TiIrAs (F-43m)

The starting structure is a calculated one from the Open Quantum Materials Database.

How was it computed?
The geometry is from r2SCAN (VASP, 450 eV cutoff) under symmetry constraints. Values from the hybrid HSE06 (VASP) follow a separate relaxation.

Computing times, on virtual CPUs of a shared Intel Xeon server
Method | k-points | One run
r2SCAN (VASP) | 9×9×9 | not given
MS0 (VASP) | 9×9×9 | not given
SCAN (GPAW) | 9×9×9 | 95 s on 2 CPUs
HSE12s (VASP) | 4×4×4 | not given
HSE06 (VASP) | 4×4×4 | not given
RPA@r2SCAN (VASP) | n/a | not given
One run is the wall time to compute the 3-atom cell from scratch, at fixed geometry with those k-points, plus any analysis of its bands, orbitals and charges, which differs between methods. Semilocal runs correct the energies, forces and stresses of HSE12s (VASP) and HSE06 (VASP) for a coarse k-mesh, and a single run's time leaves them out. The RPA's time for a cell covers about twenty starts of its program, on the primitive cell and several k-meshes, which count as one run.

Spin-orbit coupling is left out of the gap, though the crystal holds Ir. A mobility here is the drift mobility that phonons alone allow, with no impurities, defects or alloy disorder; a Hall mobility can be 0.6 to 2 times that. It is from the Boltzmann equation at the r2SCAN geometry, with bands fitted to a separate HSE06 run and spin–orbit coupling added. The phonons and couplings are PBEsol's, as the program for them takes no meta-GGA. The phonons are adjusted to match the speeds of sound and zone-centre vibrations of r2SCAN (VASP), and PBEsol's permittivity is lowered by a rule tuned to measured ones. In tests with r2SCAN the mobility was 0.7 to 1.2 times the highest measured one for the purest crystals (Si, Ge, GaAs and InP). Across 33 crystals this ratio was typically 1.3, as it was with PBEsol, and between 0.8 and 5 in four cases out of five. A change of under about 10% can be numerical. The HSE06 k-mesh is coarse, which can put its gap about 0.1 eV off.

Where are the atoms?
The crystal is cubic (F-43m). Its primitive cell in extended XYZ format, in Å:
3
Lattice="0 2.9525 2.9525 2.9525 0 2.9525 2.9525 2.9525 0" pbc="T T T"
Ti 0 0 0
As 2.953 2.953 2.953
Ir 4.429 4.429 4.429

What is known of its stability?
At 0 K, r2SCAN finds no imaginary vibration at the zone centre. The RPA's numerical error is about 5 meV per atom in a crystal with a clear gap and 15 in one without, or at times three times that, so it doesn't resolve smaller differences. In RPA@r2SCAN (VASP), at the r2SCAN geometry, this crystal's formation energy from the elements is −0.847 eV/atom.

What does the calculation predict?
Property | Method and value
Band gap (eV) | r2SCAN gives 1.12, HSE06 gives 1.71
Formation energy (eV/atom) | r2SCAN gives −0.988, HSE06 gives −1.091
Volume per atom (Å³) | r2SCAN gives 17.16, HSE06 gives 16.88
Hole mobility at 300 K (mean over directions), in cm²/(V s) | r2SCAN gives 160

In r2SCAN the gap is direct; the valence edge is mainly Ti d; the conduction edge is mainly As s, Ir s and Ti s.